Relaxed structures: W2MoSi6

Biaxial strain was applied to W2MoSi6 in the (001) plane. Positive strain is tensile. Indices refer to the conventional cell of the ordered crystal (C2/m). On the tetragonal axes of the simpler crystal in which Mo and W aren't told apart, (001) is of the type {114}. The atoms and the rest of the lattice relaxed, so that the only stress is the imposed one.

W2MoSi6 (C2/m), -1% biaxial strain in the (001) plane, relaxed in PBEsol (GPAW):
{"group": "C2/m", "cell": {"a": 11.851, "b": 4.484, "c": 4.537, "beta": 100.68}, "sites": [["Mo", "2a", 0, 0, 0], ["Si", "4i", 0.0553, 0.5, 0.78], ["Si", "4i", 0.1109, 0, 0.5536], ["Si", "4i", 0.2215, 0, 0.1121], ["W", "4i", 0.1666, 0.5, 0.3334]]}

W2MoSi6 (C2/m), -0.5% biaxial strain in the (001) plane, relaxed in PBEsol (GPAW):
{"group": "C2/m", "cell": {"a": 11.911, "b": 4.507, "c": 4.529, "beta": 100.73}, "sites": [["Mo", "2a", 0, 0, 0], ["Si", "4i", 0.0552, 0.5, 0.78], ["Si", "4i", 0.111, 0, 0.5536], ["Si", "4i", 0.2214, 0, 0.1122], ["W", "4i", 0.1665, 0.5, 0.3334]]}

W2MoSi6 (C2/m), +0.5% biaxial strain in the (001) plane, relaxed in PBEsol (GPAW):
{"group": "C2/m", "cell": {"a": 12.031, "b": 4.552, "c": 4.515, "beta": 100.81}, "sites": [["Mo", "2a", 0, 0, 0], ["Si", "4i", 0.055, 0.5, 0.78], ["Si", "4i", 0.1112, 0, 0.5535], ["Si", "4i", 0.2212, 0, 0.1124], ["W", "4i", 0.1665, 0.5, 0.3333]]}

W2MoSi6 (C2/m), +1% biaxial strain in the (001) plane, relaxed in PBEsol (GPAW):
{"group": "C2/m", "cell": {"a": 12.091, "b": 4.575, "c": 4.507, "beta": 100.85}, "sites": [["Mo", "2a", 0, 0, 0], ["Si", "4i", 0.0549, 0.5, 0.78], ["Si", "4i", 0.1113, 0, 0.5534], ["Si", "4i", 0.2212, 0, 0.1124], ["W", "4i", 0.1665, 0.5, 0.3333]]}

W2MoSi6 (C2/m), +1% biaxial strain in the (001) plane, other dimensions held, relaxed in PBEsol (GPAW):
{"group": "C2/m", "cell": {"a": 12.091, "b": 4.575, "c": 4.523, "beta": 100.87}, "sites": [["Mo", "2a", 0, 0, 0], ["Si", "4i", 0.0549, 0.5, 0.7802], ["Si", "4i", 0.1113, 0, 0.5533], ["Si", "4i", 0.2212, 0, 0.1126], ["W", "4i", 0.1665, 0.5, 0.3333]]}
